Computed properties of VFe2In (Fm-3m)

VFe2In was modelled from VFe2Al (Fm-3m) by replacing Al by In.

How was it computed?
VASP relaxed the cell in PBEsol, with PBE PAW potentials (V_sv, Fe, In_d), a 500 eV cutoff, Gaussian smearing of 0.1 eV. That geometry also served for r2SCAN (VASP). A copy was also relaxed with the machine-learned potential PET-OMAD-S.

Computing times, on virtual CPUs of a shared Intel Xeon server
Method | k-points | One run
PBEsol (VASP) | 11×11×11 | 30 s on 1 CPU
r2SCAN (VASP) | 11×11×11 | 2.1 min on 1 CPU
PET-OMAD-S | n/a | under 1 s on 1 CPU
One run is the wall time to compute the 4-atom cell from scratch, at fixed geometry with those k-points, plus any analysis of its bands, orbitals and charges, which differs between methods.

The properties listed below are for a state with no moment on Fe. The thermal expansion is from quasi-harmonic theory to first order, for the perfect crystal. Against 85 measured crystals, PBEsol's mean coefficient was typically 8% off in insulators and 12% in metals, mostly too low, and one time in ten a quarter off or more. The phonons were computed in supercells, with k-meshes of their own and a smearing of 0.3 eV. The learned potential's expansion is only a rough guide: typically 10% off PBEsol's, and at times a third or more. A metal's electrons add a small part, which the learned potential leaves out.

What does the calculation predict?
Method | Band gap (eV) | Formation energy (eV/atom) | Volume per atom (Å³) | Mean linear thermal expansion coefficient at 300 K (10⁻⁶/K)
PBEsol | 0.00 | 0.031 | 12.75 | 9.68
PET-OMAD-S | n/a | n/a | 12.75 | 9.82
r2SCAN | 0.12 | n/a | n/a | n/a

It has no band gap in PBEsol, and the states at the Fermi level are mainly Fe d and V d. LDA in the program GPAW has no result, as it didn't converge within the allowed steps.

What is known of its stability?
At 0 K, PBEsol finds no imaginary vibration at the zone centre. In PBEsol it is unstable against its elements.

Where are the atoms?
Cubic, Fm-3m (No. 225), with a = 5.886 Å
In 4a (0, 0, 0)
V 4b (0, 0, 1/2)
Fe 8c (1/4, 1/4, 1/4)